Crystal record: IrRhCo2 (P2/m)

The starting structure is that of Co (Im-3m), with 1/4 of the Co replaced by Rh and 1/4 of the Co replaced by Ir in one ordered arrangement.

PBEsol: plane-wave DFT (VASP), gave the structure
MACE-MPA-0: machine-learned potential, relaxed for itself
r2SCAN: meta-GGA DFT (VASP), at the PBEsol geometry

Computing times, on virtual CPUs of a shared server
Method | k-points | One run
PBEsol (VASP) | 13×8×7 | 4.8 min on 1 CPU
r2SCAN (VASP) | 13×8×7 | 8.3 min on 8 CPUs
MACE-MPA-0 | n/a | under 1 s on 1 CPU
One run is the wall time to compute the 4-atom cell from scratch, at fixed geometry with those k-points, plus any analysis of its bands, orbitals and charges, which differs between methods.

A machine-learned potential finds that this structure, once disturbed, distorts and gains at least 181 meV per atom. The density of states is a broadened average over interpolated bands, and can be 20% or more from the value at the Fermi level itself. The Fermi velocity is from interpolated bands, which at times puts it 10 to 20% too low. Bulk IrRhCo2 was computed with parallel spins. At its relaxed geometry under PBEsol, the lower of two antiparallel starts ends within 15 meV per magnetic atom, so the true order is left open.

data_IrRhCo2
_symmetry_space_group_name_H-M 'P2/m'
_symmetry_Int_Tables_number 10
_cell_length_a 2.592
_cell_length_b 4.249
_cell_length_c 4.626
_cell_angle_alpha 90
_cell_angle_beta 91.84
_cell_angle_gamma 90
loop_
_atom_site_label
_atom_site_fract_x
_atom_site_fract_y
_atom_site_fract_z
Co1 0.3342 0 0.2566
Rh1 0.5 0.5 0
Ir1 0 0.5 0.5

Property | PBEsol | MACE-MPA-0 | r2SCAN
Formation energy (eV/atom) | 0.271 | 0.238 | n/a
Spin moment per atom (μB) | 1.15 | n/a | 1.35
Volume per atom (Å³) | 12.73 | 13.36 | n/a
Density of states at E_F (states/eV per atom) | 1.49 | n/a | 0.96
Mean Fermi velocity (10⁵ m/s) | 2.3 | n/a | 3.4

It has no band gap in PBEsol. With 18×11×10 k-points in place of 13×8×7, PBEsol gives a mean Fermi velocity of 2.5 × 10⁵ m/s.

At 0 K, MACE-MPA-0 finds it unstable against strain. In PBEsol it is unstable against its elements.